Computed properties of K2SnBr4 (C2/m)

The starting structure is a calculated one from the Alexandria database (agm003440358).

Structure relaxed by HSE06 in our DFT code. Also run on that structure: G0W0@PBEsol (VASP). Relaxed separately: r2SCAN (our DFT code).

Computing times, on virtual CPUs of a shared AMD EPYC server
Method | k-points | One run
HSE06 (our DFT code) | 6×6×3 | 73 s on 2 CPUs
r2SCAN (our DFT code) | 6×6×3 | 58 s on 1 CPU
TPSS (VASP) | 6×6×3 | not given
r2SCANh (VASP) | 4×4×2 | not given
G0W0@PBEsol (VASP) | 4×4×2 | not given
evGW0@r2SCAN (VASP) | 4×4×2 | not given
G0W0+BSE (VASP) | 6×6×3 | not given
One run is the wall time to compute the 7-atom cell from scratch, at fixed geometry with those k-points, plus any analysis of its bands, orbitals and charges, which differs between methods. The time of a method with +BSE in its name includes its semilocal bands and screening, but not the run whose gap it borrows.

The G0W0@PBEsol gap is rough, as its basis and k-mesh aren't fully converged. The formation energy's elemental references include the Br2 molecule.

The crystal is monoclinic, C2/m (No. 12), with a = 14.863 Å, b = 4.359 Å, c = 9.191 Å, β = 121.1°. Its sites are K 4i (0.3580, 0, 0.312); Br 4i (0.0497, 0, 0.354), 4i (0.6608, 0, 0.078); Sn 2a (0, 0, 0). Sn has 6 Br at 2.94 to 3.03 Å.

At 0 K, HSE06 finds no imaginary vibration at the zone centre, though the machine-learned potential PET-MAD-S 1.6 finds a vibration that is very soft or unstable.

Property | HSE06 | G0W0@PBEsol | r2SCAN
Band gap (eV) | 3.11 | 3.82 | 2.69
Formation energy (eV/atom) | −1.454 | n/a | −1.578
Volume per atom (Å³) | 36.43 | n/a | 35.29
Harmonic-mean electron mass (m_e) | n/a | n/a | 0.639
Harmonic-mean hole mass (m_e) | n/a | n/a | 1.01

In HSE06 the gap is indirect. The self-consistent evGW0@r2SCAN in the program VASP gives a band gap of 4.17 eV. LDA in the program GPAW disagrees on the volume per atom, giving 31.57 Å³. OptPBE-vdW in the program VASP disagrees on the harmonic-mean hole mass, giving 1.30 m_e. Excitons were added by the Bethe-Salpeter equation (G0W0+BSE, in VASP), on r2SCAN bands moved rigidly to the gap of G0W0@PBEsol. In tests, such excitons' binding energies lay 10 to 90% above those of published calculations. The ions are held still. In a polar crystal their screening weakens the real binding, at times severalfold if it is well under 1 eV. The equation's k-mesh and limited bands can put its refractive index 5% off, or 10% near the absorption edge. Too narrow a borrowed gap puts the excitons too low by as much, and an index too high. In G0W0+BSE, the lowest direct exciton's binding energy is 0.62 eV, the lowest bright exciton's energy is 3.35 eV and the mean refractive index at 589 nm is 2.05. The binding energy counts from the smallest direct gap, and that exciton is bright. The cohesive energies that follow leave out zero-point motion and spin-orbit coupling. Auxiliary-field quantum Monte Carlo (AFQMC, in our DFT code with VASP) gives a cohesive energy of 3.05 ± 0.08 eV/atom at the HSE06 geometry, while PBEsol gives 3.00, r2SCAN gives 2.94, Hartree-Fock gives 2.03 and the RPA on Hartree-Fock's orbitals gives 2.81.